Hexagonal Ga5C3N from first principles

This crystal was built from Al5C3N (P63mc) by replacing Al by Ga.

Method
The geometry is from PBEsol (VASP, 520 eV cutoff) under symmetry constraints. Single-point runs followed with the hybrid HSE06@PBE (GPAW) and r2SCAN (VASP). Values from the machine-learned potential PET-OMat-S follow a separate relaxation.

Computing times, on virtual CPUs of a shared server
Method | k-points | One run
PBEsol (VASP) | 7×7×1 | not given
r2SCAN (VASP) | 7×7×1 | not given
HSE06@PBE (GPAW) | 4×4×1 | 57 s on 4 CPUs
PET-OMat-S | n/a | under 1 s on 1 CPU
One run is the wall time to compute the 18-atom cell from scratch, at fixed geometry with those k-points, plus any analysis of its bands, orbitals and charges, which differs between methods.

The formation energy's elemental references include diamond-cubic C.

Structure
data_Ga5C3N
_symmetry_space_group_name_H-M 'P63mc'
_symmetry_Int_Tables_number 186
_cell_length_a 3.33
_cell_length_b 3.33
_cell_length_c 22.712
_cell_angle_alpha 90
_cell_angle_beta 90
_cell_angle_gamma 120
loop_
_atom_site_label
_atom_site_fract_x
_atom_site_fract_y
_atom_site_fract_z
C1 0 0 0.2466
C2 0.3333 0.6667 0.3688
C3 0 0 0.0028
N1 0.3333 0.6667 0.1284
Ga1 0 0 0.1578
Ga2 0.3333 0.6667 0.0443
Ga3 0.3333 0.6667 0.2588
Ga4 0.3333 0.6667 0.4544
Ga5 0 0 0.3513

Stability
At 0 K, PET-OMat-S finds no imaginary vibration in a supercell of 72 atoms. In PBEsol it is unstable against its elements.

Properties
Property | Method and value
Band gap (eV) | PBEsol gives 0.32, HSE06@PBE gives 1.32, r2SCAN gives 0.64
Formation energy (eV/atom) | PBEsol gives 0.282, PET-OMat-S gives 0.316
Volume per atom (Å³) | PBEsol gives 12.11, PET-OMat-S gives 12.54
Bulk modulus (GPa) | PET-OMat-S gives 128
Harmonic-mean hole mass (m_e) | PBEsol gives 0.43

In PBEsol the gap is direct; the valence edge is mainly C p; the conduction edge is mainly Ga s and N s.